Monoclinic Co2PdPt from first principles

This crystal was derived from Co2PdNi (P21/m; itself made from Ni by substitution) by replacing Ni by Pt.

GPAW relaxed the cell in PBEsol, with GPAW's PBE PAW data sets, plane waves to 650 eV, Gaussian smearing of 0.1 eV. That geometry also served for r2SCAN (VASP). A copy was also relaxed with the machine-learned potential MACE-MPA-0.

Computing times, on virtual CPUs of a shared Intel Xeon server
Method | k-points | One run
PBEsol (GPAW) | 8×14×5 | 7.2 min on 8 CPUs
r2SCAN (VASP) | 8×14×5 | not given
MACE-MPA-0 | n/a | 1.3 s on 1 CPU
One run is the wall time to compute the 8-atom cell from scratch, at fixed geometry with those k-points, plus any analysis of its bands, orbitals and charges, which differs between methods.

The density of states is a broadened average over interpolated bands, and can be 20% or more from the value at the Fermi level itself. Bulk Co2PdPt was computed with parallel spins. At its relaxed geometry under PBEsol, one antiparallel start ends about 260 meV per magnetic atom higher, and no other order was tried.

The crystal is monoclinic (P21/m). Its primitive cell in JSON:
{"lattice_angstrom": [[5.2893, 0.0, -0.0353], [0.0, 2.6534, 0.0], [-2.6921, 0.0, 7.3772]], "species": ["Co", "Co", "Co", "Co", "Pt", "Pt", "Pd", "Pd"], "fractional": [[0.6769, 0.75, 0.6251], [0.5637, 0.25, 0.8769], [0.4363, 0.75, 0.1231], [0.3231, 0.25, 0.3749], [0.0619, 0.25, 0.8711], [0.9381, 0.75, 0.1289], [0.2062, 0.75, 0.622], [0.7938, 0.25, 0.378]]}

Spin moment per atom (μB): PBEsol gives 1.08, r2SCAN gives 1.14
Volume per atom (Å³): PBEsol gives 12.91, MACE-MPA-0 gives 13.53
Bulk modulus (GPa): MACE-MPA-0 gives 208
Density of states at E_F (states/eV per atom): PBEsol gives 1.08, r2SCAN gives 0.90

It has no band gap in PBEsol, and the states at the Fermi level are mainly Co d.

At 0 K, MACE-MPA-0 finds no imaginary vibration in a supercell of 64 atoms.